Relaxed structures: Ca3Mg2In3

Films of Ca3Mg2In3 were cut with (010) or (100) faces. Each has the bulk's composition, and bare surfaces. Indices refer to the conventional cell of the ordered crystal (Immm). On the tetragonal axes of the simpler crystal in which Ca and In aren't told apart, (010) is of the type {110} and (100) is of the type {110}. The in-plane lattice was held at the bulk's, and all atoms relaxed.

The (100) surface of Ca3Mg2In3 (Immm), 11.7 Å film, relaxed in r2SCAN:
40
Lattice="18.0169 0 0 0 4.9586 0 0 0 22.3559" pbc="T T F"
Mg 3.917 2.479 5.946
Mg 14.1 2.479 5.946
Ca 6.233 0 6.415
Ca 11.784 0 6.415
In 2.521 0 6.573
In 15.496 0 6.573
In 0 2.479 6.62
Ca 9.008 2.479 6.892
In 6.211 2.479 8.669
In 11.806 2.479 8.669
In 9.008 0 8.79
Ca 2.35 2.479 8.823
Ca 15.667 2.479 8.823
Ca 0 0 8.864
Mg 4.374 0 8.966
Mg 13.643 0 8.966
In 2.485 0 11.178
Ca 6.728 0 11.178
Ca 11.289 0 11.178
In 15.532 0 11.178
In 0 2.479 11.178
Mg 4.573 2.479 11.178
Ca 9.008 2.479 11.178
Mg 13.444 2.479 11.178
Mg 4.374 0 13.39
Mg 13.643 0 13.39
Ca 0 0 13.492
Ca 2.35 2.479 13.533
Ca 15.667 2.479 13.533
In 9.008 0 13.566
In 6.211 2.479 13.687
In 11.806 2.479 13.687
Ca 9.008 2.479 15.464
In 0 2.479 15.735
In 2.521 0 15.783
In 15.496 0 15.783
Ca 6.233 0 15.941
Ca 11.784 0 15.941
Mg 3.917 2.479 16.41
Mg 14.1 2.479 16.41

The (100) surface of Ca3Mg2In3 (Immm), 11.7 Å film, relaxed in PBEsol:
40
Lattice="17.8903 0 0 0 4.9077 0 0 0 22.3559" pbc="T T F"
Mg 3.97 2.454 6.101
Mg 13.92 2.454 6.101
Ca 6.277 0 6.448
Ca 11.613 0 6.448
In 2.424 0 6.648
In 15.466 0 6.648
In 0 2.454 6.712
Ca 8.945 2.454 6.884
In 6.238 2.454 8.693
In 11.652 2.454 8.693
In 8.945 0 8.803
Ca 0 0 8.941
Mg 4.381 0 8.942
Mg 13.509 0 8.942
Ca 2.339 2.454 8.895
Ca 15.551 2.454 8.895
In 2.503 0 11.178
Ca 6.678 0 11.178
Ca 11.212 0 11.178
In 15.387 0 11.178
In 0 2.454 11.178
Mg 4.573 2.454 11.178
Ca 8.945 2.454 11.178
Mg 13.317 2.454 11.178
Ca 0 0 13.415
Mg 4.381 0 13.414
Mg 13.509 0 13.414
Ca 2.339 2.454 13.461
Ca 15.551 2.454 13.461
In 8.945 0 13.553
In 6.238 2.454 13.663
In 11.652 2.454 13.663
Ca 8.945 2.454 15.472
In 0 2.454 15.644
In 2.424 0 15.708
In 15.466 0 15.708
Ca 6.277 0 15.908
Ca 11.613 0 15.908
Mg 3.97 2.454 16.255
Mg 13.92 2.454 16.255
